Relaxed structures: CoPtNi3Al5

The Co and Ni atoms of CoPtNi3Al5 were arranged in different patterns on the sites that they share. All patterns used one cell of 20 atoms with 8 of these sites, and the atoms and the lattice relaxed.

CoPtNi3Al5 (P4mm), P4mm order with 18% unlike pairs, relaxed in r2SCAN (VASP):
{"group": "P4mm", "cell": {"a": 2.856, "c": 14.904}, "sites": [["Al", "1b", 0.5, 0.5, 0.1013], ["Al", "1b", 0.5, 0.5, 0.2905], ["Al", "1b", 0.5, 0.5, 0.4837], ["Al", "1b", 0.5, 0.5, 0.7159], ["Al", "1b", 0.5, 0.5, 0.9085], ["Co", "1a", 0, 0, 0.1953], ["Ni", "1a", 0, 0, 0.0054], ["Ni", "1a", 0, 0, 0.3867], ["Ni", "1a", 0, 0, 0.8124], ["Pt", "1a", 0, 0, 0.6002]]}

CoPtNi3Al5 (P4mm), P4mm order with 18% unlike pairs, relaxed in PBEsol (VASP):
{"group": "P4mm", "cell": {"a": 2.856, "c": 14.893}, "sites": [["Al", "1b", 0.5, 0.5, 0.1016], ["Al", "1b", 0.5, 0.5, 0.2905], ["Al", "1b", 0.5, 0.5, 0.4838], ["Al", "1b", 0.5, 0.5, 0.7156], ["Al", "1b", 0.5, 0.5, 0.9085], ["Co", "1a", 0, 0, 0.1954], ["Ni", "1a", 0, 0, 0.0053], ["Ni", "1a", 0, 0, 0.3871], ["Ni", "1a", 0, 0, 0.8121], ["Pt", "1a", 0, 0, 0.6001]]}

CoPtNi3Al5 (I4mm), relaxed in PBEsol (VASP):
{"group": "I4mm", "cell": {"a": 4.032, "c": 29.95}, "sites": [["Al", "4b", 0, 0.5, 0.051], ["Al", "4b", 0, 0.5, 0.146], ["Al", "4b", 0, 0.5, 0.2428], ["Al", "4b", 0, 0.5, 0.3593], ["Al", "4b", 0, 0.5, 0.4547], ["Co", "2a", 0, 0, 0.098], ["Co", "2a", 0, 0, 0.406], ["Ni", "2a", 0, 0, 0.004], ["Ni", "2a", 0, 0, 0.1929], ["Ni", "2a", 0, 0, 0.502], ["Ni", "2a", 0, 0, 0.5985], ["Ni", "2a", 0, 0, 0.6951], ["Ni", "2a", 0, 0, 0.9081], ["Pt", "2a", 0, 0, 0.3057], ["Pt", "2a", 0, 0, 0.7968]]}

CoPtNi3Al5 (I4/mmm), spin-polarized, relaxed in PBEsol (VASP):
{"group": "I4/mmm", "cell": {"a": 4.076, "c": 29.275}, "sites": [["Al", "4d", 0, 0.5, 0.25], ["Al", "8g", 0, 0.5, 0.0576], ["Al", "8g", 0, 0.5, 0.153], ["Co", "4e", 0, 0, 0.1039], ["Ni", "4e", 0, 0, 0.2011], ["Ni", "4e", 0, 0, 0.2977], ["Ni", "4e", 0, 0, 0.3945], ["Pt", "2a", 0, 0, 0], ["Pt", "2b", 0, 0, 0.5]]}

CoPtNi3Al5 (P4mm), P4mm order with 9% unlike pairs, spin-polarized, relaxed in r2SCAN (VASP):
{"group": "P4mm", "cell": {"a": 2.896, "c": 14.549}, "sites": [["Al", "1a", 0, 0, 0.1023], ["Al", "1a", 0, 0, 0.297], ["Al", "1a", 0, 0, 0.4849], ["Al", "1a", 0, 0, 0.7149], ["Al", "1a", 0, 0, 0.9082], ["Co", "1b", 0.5, 0.5, 0.3922], ["Ni", "1b", 0.5, 0.5, 0.0066], ["Ni", "1b", 0.5, 0.5, 0.1984], ["Ni", "1b", 0.5, 0.5, 0.8106], ["Pt", "1b", 0.5, 0.5, 0.5999]]}

CoPtNi3Al5 (P4mm), P4mm order with 9% unlike pairs, spin-polarized, relaxed in PBEsol (VASP):
{"group": "P4mm", "cell": {"a": 2.867, "c": 14.788}, "sites": [["Al", "1a", 0, 0, 0.1024], ["Al", "1a", 0, 0, 0.2959], ["Al", "1a", 0, 0, 0.4843], ["Al", "1a", 0, 0, 0.7157], ["Al", "1a", 0, 0, 0.9089], ["Co", "1b", 0.5, 0.5, 0.3912], ["Ni", "1b", 0.5, 0.5, 0.0062], ["Ni", "1b", 0.5, 0.5, 0.1985], ["Ni", "1b", 0.5, 0.5, 0.8123], ["Pt", "1b", 0.5, 0.5, 0.5997]]}
